Relaxed structures: Pb5SSe2Te2

Films of Pb5SSe2Te2 were cut with (010), (100) or (110) faces. Each has the bulk's composition, and bare surfaces. Indices refer to the conventional cell of the ordered crystal (Fmm2). On the tetragonal axes of the simpler crystal in which S and Te aren't told apart, (010) is of the type {110}, (100) is of the type {110} and (110) is of the type {100}. The in-plane lattice was held at the bulk's, and all atoms relaxed.

Pb5SSe2Te2 (I4mm), relaxed in PBEsol:
{"group": "I4mm", "cell": {"a": 4.394, "c": 31.204}, "sites": [["Pb", "2a", 0, 0, 0.1959], ["Pb", "2a", 0, 0, 0.4008], ["Pb", "2a", 0, 0, 0.6054], ["Pb", "2a", 0, 0, 0.7927], ["Pb", "2a", 0, 0, 0.9951], ["S", "2a", 0, 0, 0.701], ["Se", "2a", 0, 0, 0.1025], ["Se", "2a", 0, 0, 0.9005], ["Te", "2a", 0, 0, 0.3012], ["Te", "2a", 0, 0, 0.505]]}

The (010) surface of Pb5SSe2Te2 (I4mm), 9.3 Å film, relaxed in HSE06:
30
Lattice="16.2406 0.0327 0 -1.2281 6.1625 0 0 0 19.2281" pbc="T T F"
Te 6.14 1.223 6.409
Te 14.811 6.155 6.405
Pb -0.352 3.133 6.505
Pb 6.075 4.414 6.526
Se 12.281 2.447 6.619
Se 2.38 3.678 6.609
Pb 3.175 0.633 6.69
S 8.697 4.937 6.73
Pb 11.832 5.562 6.677
Pb 9.549 1.903 6.784
Pb 0.036 0.007 9.614
Se 3.052 0.608 9.614
Pb 6.397 1.275 9.614
S 9.296 1.852 9.614
Pb 12.409 2.473 9.614
Te 15.496 3.088 9.614
Pb 2.472 3.696 9.614
Te 5.594 4.318 9.614
Pb 8.827 4.963 9.614
Se 11.819 5.559 9.614
Pb 9.549 1.903 12.445
Pb 3.175 0.633 12.538
S 8.697 4.937 12.498
Se 12.281 2.447 12.61
Se 2.38 3.678 12.62
Pb 11.832 5.562 12.552
Pb -0.352 3.133 12.723
Pb 6.075 4.414 12.702
Te 6.14 1.223 12.819
Te 14.811 6.155 12.823

The (010) surface of Pb5SSe2Te2 (I4mm), 9.3 Å film, relaxed in PBEsol:
30
Lattice="15.8961 0.0006 0 -1.2141 6.0923 0 0 0 19.2281" pbc="T T F"
Te 6.046 1.205 6.426
Te 14.514 6.059 6.429
Pb -0.383 3.091 6.538
Se 12.095 2.41 6.635
Se 2.39 3.643 6.631
Pb 5.869 4.337 6.553
Pb 3.061 0.61 6.708
S 8.534 4.868 6.743
Pb 11.51 5.461 6.696
Pb 9.326 1.858 6.809
Pb 0.006 0.001 9.614
Se 3.03 0.604 9.614
Pb 6.181 1.232 9.614
S 9.098 1.813 9.614
Pb 12.103 2.412 9.614
Te 15.164 3.022 9.614
Pb 2.406 3.647 9.614
Te 5.482 4.26 9.614
Pb 8.628 4.887 9.614
Se 11.598 5.478 9.614
Pb 9.326 1.858 12.419
Pb 3.061 0.61 12.52
S 8.534 4.868 12.485
Pb 11.51 5.461 12.533
Se 12.095 2.41 12.593
Se 2.39 3.643 12.597
Pb -0.383 3.091 12.69
Pb 5.869 4.337 12.675
Te 6.046 1.205 12.802
Te 14.514 6.059 12.799

The (010) surface of Pb5SSe2Te2 (I4mm), 9.3 Å film, relaxed in r2SCAN:
30
Lattice="16.2552 0.0313 0 -1.2297 6.171 0 0 0 19.2281" pbc="T T F"
Te 6.144 1.224 6.399
Te 14.819 6.161 6.398
Pb -0.352 3.138 6.499
Pb 6.07 4.418 6.519
Se 12.297 2.451 6.616
Se 2.391 3.684 6.605
Pb 3.174 0.632 6.685
S 8.705 4.943 6.726
Pb 11.833 5.566 6.672
Pb 9.558 1.905 6.778
Pb 0.041 0.008 9.614
Se 3.061 0.61 9.614
Pb 6.403 1.276 9.614
S 9.304 1.854 9.614
Pb 12.421 2.475 9.614
Te 15.51 3.091 9.614
Pb 2.479 3.702 9.614
Te 5.6 4.324 9.614
Pb 8.84 4.97 9.614
Se 11.83 5.565 9.614
Pb 9.558 1.905 12.45
Pb 3.174 0.632 12.543
S 8.705 4.943 12.502
Se 12.297 2.451 12.612
Se 2.391 3.684 12.623
Pb 11.833 5.566 12.556
Pb -0.352 3.138 12.729
Pb 6.07 4.418 12.709
Te 6.144 1.224 12.829
Te 14.819 6.161 12.831

The (100) surface of Pb5SSe2Te2 (I4mm), 9.3 Å film, relaxed in HSE06:
30
Lattice="6.2837 0 0 -3.1419 15.9338 0 0 0 19.2106" pbc="T T F"
Te 0 6.26 6.4
Te 3.142 15.728 6.396
Pb 3.142 0.267 6.496
Pb 3.142 6.821 6.517
Se 3.142 3.053 6.6
Se 0 12.522 6.61
Pb 0 3.237 6.681
S 3.142 9.494 6.721
Pb 3.142 12.691 6.668
Pb 0 9.737 6.775
Pb 0 0.037 9.605
Se 0 3.112 9.605
Pb 3.142 3.147 9.605
Te 3.142 6.33 9.605
Pb 0 6.523 9.605
S 0 9.479 9.605
Pb 3.142 9.627 9.605
Pb 0 12.653 9.605
Se 3.142 12.677 9.605
Te 0 15.801 9.605
Pb 0 9.737 12.436
Pb 0 3.237 12.529
S 3.142 9.494 12.489
Pb 3.142 12.691 12.543
Se 3.142 3.053 12.611
Se 0 12.522 12.601
Pb 3.142 0.267 12.715
Pb 3.142 6.821 12.694
Te 0 6.26 12.811
Te 3.142 15.728 12.815

The (100) surface of Pb5SSe2Te2 (I4mm), 9.3 Å film, relaxed in PBEsol:
30
Lattice="6.2128 0 0 -3.1064 15.5896 0 0 0 19.2106" pbc="T T F"
Te 0 6.165 6.417
Te 3.106 15.418 6.42
Pb 3.106 0.229 6.529
Pb 3.106 6.605 6.545
Se 3.106 3.055 6.622
Se 0 12.333 6.626
Pb 0 3.122 6.699
S 3.106 9.32 6.734
Pb 3.106 12.356 6.687
Pb 0 9.509 6.8
Pb 0 0.006 9.605
Se 0 3.089 9.605
Pb 3.106 3.072 9.605
Te 3.106 6.209 9.605
Pb 0 6.303 9.605
S 0 9.277 9.605
Pb 3.106 9.417 9.605
Pb 0 12.341 9.605
Se 3.106 12.445 9.605
Te 0 15.461 9.605
Pb 0 9.509 12.41
Pb 0 3.122 12.511
S 3.106 9.32 12.476
Pb 3.106 12.356 12.524
Se 3.106 3.055 12.588
Se 0 12.333 12.584
Pb 3.106 0.229 12.682
Pb 3.106 6.605 12.666
Te 0 6.165 12.794
Te 3.106 15.418 12.79

The (100) surface of Pb5SSe2Te2 (I4mm), 9.3 Å film, relaxed in r2SCAN:
30
Lattice="6.2923 0 0 -3.1461 15.9479 0 0 0 19.2106" pbc="T T F"
Te 0 6.265 6.39
Te 3.146 15.738 6.389
Pb 3.146 0.268 6.49
Pb 3.146 6.816 6.511
Se 3.146 3.065 6.597
Se 0 12.539 6.607
Pb 0 3.236 6.677
S 3.146 9.503 6.717
Pb 3.146 12.692 6.663
Pb 0 9.746 6.77
Pb 0 0.042 9.605
Se 0 3.121 9.605
Pb 3.146 3.155 9.605
Te 3.146 6.337 9.605
Pb 0 6.529 9.605
S 0 9.487 9.605
Pb 3.146 9.64 9.605
Pb 0 12.665 9.605
Se 3.146 12.689 9.605
Te 0 15.815 9.605
Pb 0 9.746 12.441
Pb 0 3.236 12.534
S 3.146 9.503 12.493
Pb 3.146 12.692 12.548
Se 3.146 3.065 12.614
Se 0 12.539 12.603
Pb 3.146 0.268 12.721
Pb 3.146 6.816 12.7
Te 0 6.265 12.82
Te 3.146 15.738 12.822

The (110) surface of Pb5SSe2Te2 (I4mm), 8.8 Å film, relaxed in HSE06:
40
Lattice="31.8677 0 0 0 4.4432 0 0 0 19.5966" pbc="T T F"
Te 25.548 2.207 5.755
Te 0.297 2.206 5.929
Pb 28.621 2.207 6.146
Pb 22.035 2.207 6.327
Pb 3.34 2.205 6.53
Se 19.209 2.207 6.732
Pb 15.634 2.206 6.827
Pb 9.177 2.205 6.996
Se 12.812 2.206 7.114
S 6.484 2.205 7.299
Pb 25.337 4.428 7.817
S 22.459 4.428 7.935
Se 28.768 4.428 7.949
Pb 31.829 4.427 7.975
Se 3.231 4.427 8.329
Pb 19.264 4.428 8.53
Te 16.121 4.428 8.826
Pb 6.205 4.427 8.937
Pb 12.748 4.427 8.935
Te 9.557 4.427 9.005
Te 25.491 2.207 10.592
Pb 22.139 2.207 10.659
Pb 28.682 2.206 10.661
Te 0.187 2.206 10.77
Pb 3.33 2.205 11.067
Se 19.165 2.207 11.267
Se 12.834 2.205 11.648
Pb 15.895 2.206 11.621
S 6.525 2.205 11.662
Pb 9.403 2.205 11.78
S 22.418 4.428 12.298
Se 28.746 4.428 12.482
Pb 25.111 4.428 12.6
Pb 31.568 4.427 12.77
Se 3.275 4.427 12.864
Pb 19.273 4.428 13.067
Pb 6.101 4.427 13.269
Pb 12.688 4.427 13.451
Te 16.231 4.428 13.668
Te 9.614 4.427 13.842

The (110) surface of Pb5SSe2Te2 (I4mm), 8.8 Å film, relaxed in PBEsol:
40
Lattice="31.1793 0 0 0 4.3929 0 0 0 19.5966" pbc="T T F"
Te 24.949 2.181 5.647
Te 0.265 2.181 5.891
Pb 28.05 2.18 6.209
Pb 21.594 2.181 6.364
Pb 3.326 2.181 6.653
Se 18.707 2.181 6.736
Pb 15.359 2.18 6.973
Pb 9.074 2.181 7.206
Se 12.47 2.181 7.162
S 6.319 2.181 7.398
Pb 24.863 4.378 7.732
S 21.962 4.378 7.994
Se 28.075 4.376 8.034
Pb 31.161 4.378 7.96
Se 3.076 4.378 8.449
Pb 18.897 4.377 8.546
Pb 12.49 4.378 9
Te 15.768 4.377 8.998
Pb 6.075 4.377 9.069
Te 9.314 4.378 9.248
Te 24.903 2.181 10.349
Pb 21.664 2.181 10.528
Te 0.179 2.182 10.599
Pb 28.079 2.181 10.597
Pb 3.307 2.181 11.051
Se 18.666 2.181 11.148
S 6.372 2.181 11.602
Se 12.485 2.182 11.563
Pb 15.572 2.181 11.637
Pb 9.274 2.181 11.865
S 21.909 4.377 12.199
Pb 24.664 4.377 12.391
Se 28.059 4.377 12.435
Pb 30.948 4.378 12.623
Se 3.117 4.377 12.86
Pb 18.916 4.377 12.944
Pb 6.005 4.377 13.233
Pb 12.46 4.378 13.388
Te 15.855 4.377 13.706
Te 9.359 4.377 13.95

The (110) surface of Pb5SSe2Te2 (I4mm), 8.8 Å film, relaxed in r2SCAN:
40
Lattice="31.8958 0 0 0 4.4493 0 0 0 19.5966" pbc="T T F"
Te 25.574 2.21 5.723
Te 0.307 2.209 5.917
Pb 28.654 2.21 6.125
Pb 22.05 2.21 6.304
Pb 3.359 2.208 6.521
Pb 15.639 2.209 6.828
Se 19.226 2.21 6.754
Pb 9.178 2.208 7.02
Se 12.814 2.209 7.139
S 6.48 2.208 7.348
Pb 25.368 4.435 7.793
S 22.486 4.435 7.919
Se 28.789 4.435 7.938
Pb 31.857 4.434 7.97
Se 3.23 4.433 8.326
Pb 19.29 4.435 8.556
Te 16.143 4.434 8.834
Pb 6.195 4.432 8.996
Te 9.561 4.432 9.037
Pb 12.756 4.433 8.968
Pb 22.143 2.21 10.601
Te 25.509 2.21 10.56
Pb 28.704 2.209 10.629
Te 0.195 2.208 10.763
Pb 3.343 2.208 11.04
Se 19.178 2.21 11.271
Pb 15.909 2.209 11.626
S 6.539 2.207 11.677
Se 12.842 2.208 11.658
Pb 9.42 2.208 11.804
S 22.428 4.435 12.249
Se 28.762 4.434 12.458
Pb 25.126 4.435 12.576
Se 3.279 4.433 12.843
Pb 31.587 4.433 12.769
Pb 19.307 4.434 13.076
Pb 6.102 4.432 13.293
Pb 12.706 4.433 13.471
Te 16.255 4.434 13.679
Te 9.626 4.432 13.874
